Relaxed structures: SnSi3C2Ge2

Biaxial strain was applied to SnSi3C2Ge2 in the (001) plane. Positive strain is tensile. Indices refer to the conventional cell of the ordered crystal (Pmm2). The atoms and the rest of the lattice relaxed, so that the only stress is the imposed one.

SnSi3C2Ge2 (Pmm2), relaxed in r2SCAN (VASP):
{"group": "Pmm2", "cell": {"a": 3.394, "b": 3.652, "c": 10.636}, "sites": [["C", "1b", 0, 0.5, 0.3238], ["C", "1c", 0.5, 0, 0.1441], ["Ge", "1b", 0, 0.5, 0.9111], ["Ge", "1c", 0.5, 0, 0.6335], ["Si", "1a", 0, 0, 0.0481], ["Si", "1d", 0.5, 0.5, 0.2331], ["Si", "1d", 0.5, 0.5, 0.7654], ["Sn", "1a", 0, 0, 0.441]]}

SnSi3C2Ge2 (Pmm2), relaxed in PBEsol (GPAW):
{"group": "Pmm2", "cell": {"a": 3.359, "b": 3.659, "c": 10.701}, "sites": [["C", "1b", 0, 0.5, 0.3238], ["C", "1c", 0.5, 0, 0.1461], ["Ge", "1b", 0, 0.5, 0.9133], ["Ge", "1c", 0.5, 0, 0.6318], ["Si", "1a", 0, 0, 0.0508], ["Si", "1d", 0.5, 0.5, 0.2325], ["Si", "1d", 0.5, 0.5, 0.7637], ["Sn", "1a", 0, 0, 0.438]]}

SnSi3C2Ge2 (Pmm2), +0.8% biaxial strain in the (001) plane, relaxed in r2SCAN (VASP):
{"group": "Pmm2", "cell": {"a": 3.42, "b": 3.682, "c": 10.529}, "sites": [["C", "1b", 0, 0.5, 0.3243], ["C", "1c", 0.5, 0, 0.1448], ["Ge", "1b", 0, 0.5, 0.911], ["Ge", "1c", 0.5, 0, 0.6323], ["Si", "1a", 0, 0, 0.0482], ["Si", "1d", 0.5, 0.5, 0.2331], ["Si", "1d", 0.5, 0.5, 0.7647], ["Sn", "1a", 0, 0, 0.4416]]}

SnSi3C2Ge2 (Pmm2), +0.8% biaxial strain in the (001) plane, relaxed in PBEsol (GPAW):
{"group": "Pmm2", "cell": {"a": 3.385, "b": 3.688, "c": 10.604}, "sites": [["C", "1b", 0, 0.5, 0.3237], ["C", "1c", 0.5, 0, 0.1464], ["Ge", "1b", 0, 0.5, 0.9133], ["Ge", "1c", 0.5, 0, 0.6318], ["Si", "1a", 0, 0, 0.0508], ["Si", "1d", 0.5, 0.5, 0.232], ["Si", "1d", 0.5, 0.5, 0.7641], ["Sn", "1a", 0, 0, 0.4377]]}

SnSi3C2Ge2 (Pmm2), +1.6% biaxial strain in the (001) plane, relaxed in r2SCAN (VASP):
{"group": "Pmm2", "cell": {"a": 3.447, "b": 3.711, "c": 10.343}, "sites": [["C", "1b", 0, 0.5, 0.326], ["C", "1c", 0.5, 0, 0.146], ["Ge", "1b", 0, 0.5, 0.91], ["Ge", "1c", 0.5, 0, 0.6288], ["Si", "1a", 0, 0, 0.0481], ["Si", "1d", 0.5, 0.5, 0.2343], ["Si", "1d", 0.5, 0.5, 0.7622], ["Sn", "1a", 0, 0, 0.4446]]}

SnSi3C2Ge2 (Pmm2), +1.6% biaxial strain in the (001) plane, relaxed in PBEsol (GPAW):
{"group": "Pmm2", "cell": {"a": 3.412, "b": 3.717, "c": 10.502}, "sites": [["C", "1b", 0, 0.5, 0.3235], ["C", "1c", 0.5, 0, 0.147], ["Ge", "1b", 0, 0.5, 0.9135], ["Ge", "1c", 0.5, 0, 0.6317], ["Si", "1a", 0, 0, 0.051], ["Si", "1d", 0.5, 0.5, 0.2315], ["Si", "1d", 0.5, 0.5, 0.7644], ["Sn", "1a", 0, 0, 0.4374]]}

SnSi3C2Ge2 (Pmm2), +2.4% biaxial strain in the (001) plane, relaxed in r2SCAN (VASP):
{"group": "Pmm2", "cell": {"a": 3.474, "b": 3.74, "c": 10.26}, "sites": [["C", "1b", 0, 0.5, 0.3258], ["C", "1c", 0.5, 0, 0.1466], ["Ge", "1b", 0, 0.5, 0.9101], ["Ge", "1c", 0.5, 0, 0.6282], ["Si", "1a", 0, 0, 0.0484], ["Si", "1d", 0.5, 0.5, 0.2344], ["Si", "1d", 0.5, 0.5, 0.7619], ["Sn", "1a", 0, 0, 0.4446]]}

SnSi3C2Ge2 (Pmm2), +2.4% biaxial strain in the (001) plane, relaxed in PBEsol (GPAW):
{"group": "Pmm2", "cell": {"a": 3.439, "b": 3.747, "c": 10.401}, "sites": [["C", "1b", 0, 0.5, 0.3233], ["C", "1c", 0.5, 0, 0.1477], ["Ge", "1b", 0, 0.5, 0.9141], ["Ge", "1c", 0.5, 0, 0.6311], ["Si", "1a", 0, 0, 0.0517], ["Si", "1d", 0.5, 0.5, 0.2311], ["Si", "1d", 0.5, 0.5, 0.7643], ["Sn", "1a", 0, 0, 0.4368]]}

SnSi3C2Ge2 (Pmm2), +2.4% biaxial strain in the (001) plane, other dimensions held, relaxed in r2SCAN (VASP):
{"group": "Pmm2", "cell": {"a": 3.474, "b": 3.74, "c": 10.64}, "sites": [["C", "1b", 0, 0.5, 0.3247], ["C", "1c", 0.5, 0, 0.1445], ["Ge", "1b", 0, 0.5, 0.9104], ["Ge", "1c", 0.5, 0, 0.6315], ["Si", "1a", 0, 0, 0.0475], ["Si", "1d", 0.5, 0.5, 0.2338], ["Si", "1d", 0.5, 0.5, 0.7644], ["Sn", "1a", 0, 0, 0.4431]]}

SnSi3C2Ge2 (Pmm2), +2.4% biaxial strain in the (001) plane, other dimensions held, relaxed in PBEsol (GPAW):
{"group": "Pmm2", "cell": {"a": 3.439, "b": 3.747, "c": 10.701}, "sites": [["C", "1b", 0, 0.5, 0.3228], ["C", "1c", 0.5, 0, 0.1461], ["Ge", "1b", 0, 0.5, 0.9133], ["Ge", "1c", 0.5, 0, 0.6328], ["Si", "1a", 0, 0, 0.0505], ["Si", "1d", 0.5, 0.5, 0.2319], ["Si", "1d", 0.5, 0.5, 0.7653], ["Sn", "1a", 0, 0, 0.4373]]}
